Relaxed structures: Ir7Rh2

Films of Ir7Rh2 were cut with (0001) or (10-10) faces. Each has the bulk's composition, and bare surfaces. Indices refer to the conventional cell of the ordered crystal (P-31m). On the cubic axes of the simpler crystal in which Rh and Ir aren't told apart, (0001) is of the type {111} and (10-10) is of the type {110}. The in-plane lattice was held at the bulk's, and all atoms relaxed.

Ir7Rh2 (P-31m), relaxed in PBEsol:
{"group": "P-31m", "cell": {"a": 4.677, "c": 6.616}, "sites": [["Ir", "1a", 0, 0, 0], ["Ir", "6k", 0, 0.332, 0.3333], ["Rh", "2c", "1/3", "2/3", 0]]}

Ir7Rh2 (P-31m), relaxed in r2SCAN+SOC:
{"group": "P-31m", "cell": {"a": 4.698, "c": 6.646}, "sites": [["Ir", "1a", 0, 0, 0], ["Ir", "6k", 0, 0.332, 0.3333], ["Rh", "2c", "1/3", "2/3", 0]]}

The (0001) surface of Ir7Rh2 (P-31m), 13.2 Å film, relaxed in r2SCAN:
18
Lattice="4.6953 0 0 -2.3476 4.0662 0 0 0 24.0257" pbc="T T F"
Ir 3.147 0 6.535
Ir 0.774 1.341 6.535
Ir -1.573 2.725 6.535
Ir 0 0 8.68
Rh 2.348 1.355 8.706
Rh 0 2.711 8.706
Ir 1.553 0 10.9
Ir -0.777 1.345 10.9
Ir 1.571 2.721 10.9
Ir 3.142 0 13.126
Ir 0.777 1.345 13.126
Ir -1.571 2.721 13.126
Ir 0 0 15.346
Rh 2.348 1.355 15.319
Rh 0 2.711 15.319
Ir 1.549 0 17.49
Ir -0.774 1.341 17.49
Ir 1.573 2.725 17.49

The (0001) surface of Ir7Rh2 (P-31m), 13.2 Å film, relaxed in PBEsol:
18
Lattice="4.6766 0 0 -2.3383 4.05 0 0 0 24.0257" pbc="T T F"
Ir 3.131 0 6.554
Ir 0.773 1.339 6.554
Ir -1.565 2.711 6.554
Ir 0 0 8.697
Rh 2.338 1.35 8.716
Rh 0 2.7 8.716
Ir 1.549 0 10.904
Ir -0.775 1.342 10.904
Ir 1.564 2.708 10.904
Ir 3.127 0 13.121
Ir 0.775 1.342 13.121
Ir -1.564 2.708 13.121
Ir 0 0 15.329
Rh 2.338 1.35 15.309
Rh 0 2.7 15.309
Ir 1.546 0 17.472
Ir -0.773 1.339 17.472
Ir 1.565 2.711 17.472

The (10-10) surface of Ir7Rh2 (P-31m), 8.1 Å film, relaxed in r2SCAN:
18
Lattice="4.6953 0 0 0 6.642 0 0 0 19.75" pbc="T T F"
Rh 0 0 6.598
Ir 1.583 2.239 6.636
Ir 3.112 4.403 6.636
Ir 2.348 0 7.807
Ir 3.92 2.2 7.832
Ir 0.775 4.442 7.832
Rh 0 0 9.194
Ir 1.564 2.214 9.206
Ir 3.131 4.428 9.206
Ir 3.912 2.214 10.544
Ir 0.783 4.428 10.544
Rh 2.348 0 10.556
Ir 0 0 11.944
Ir 1.573 2.2 11.918
Ir 3.123 4.442 11.918
Ir 3.931 2.239 13.114
Ir 0.765 4.403 13.114
Rh 2.348 0 13.152

The (10-10) surface of Ir7Rh2 (P-31m), 8.1 Å film, relaxed in PBEsol:
18
Lattice="4.6766 0 0 0 6.6158 0 0 0 19.75" pbc="T T F"
Rh 0 0 6.613
Ir 1.575 2.228 6.643
Ir 3.101 4.388 6.643
Ir 2.338 0 7.818
Ir 3.904 2.194 7.839
Ir 0.772 4.422 7.839
Rh 0 0 9.204
Ir 1.559 2.205 9.214
Ir 3.117 4.411 9.214
Rh 2.338 0 10.546
Ir 3.898 2.205 10.536
Ir 0.779 4.411 10.536
Ir 0 0 11.932
Ir 1.566 2.194 11.911
Ir 3.11 4.422 11.911
Rh 2.338 0 13.137
Ir 3.914 2.228 13.107
Ir 0.763 4.388 13.107

The (10-10) surface of Ir7Rh2 (P-31m), 8.1 Å film, relaxed in r2SCAN+SOC:
18
Lattice="4.6977 0 0 0 6.6456 0 0 0 19.75" pbc="T T F"
Rh 0 0 6.595
Ir 1.582 2.235 6.634
Ir 3.116 4.411 6.634
Ir 2.349 0 7.807
Ir 3.923 2.206 7.825
Ir 0.775 4.439 7.825
Rh 0 0 9.196
Ir 1.566 2.214 9.211
Ir 3.131 4.432 9.211
Ir 3.915 2.214 10.539
Ir 0.782 4.432 10.539
Rh 2.349 0 10.554
Ir 0 0 11.943
Ir 1.574 2.206 11.925
Ir 3.123 4.439 11.925
Ir 3.931 2.235 13.116
Ir 0.767 4.411 13.116
Rh 2.349 0 13.155
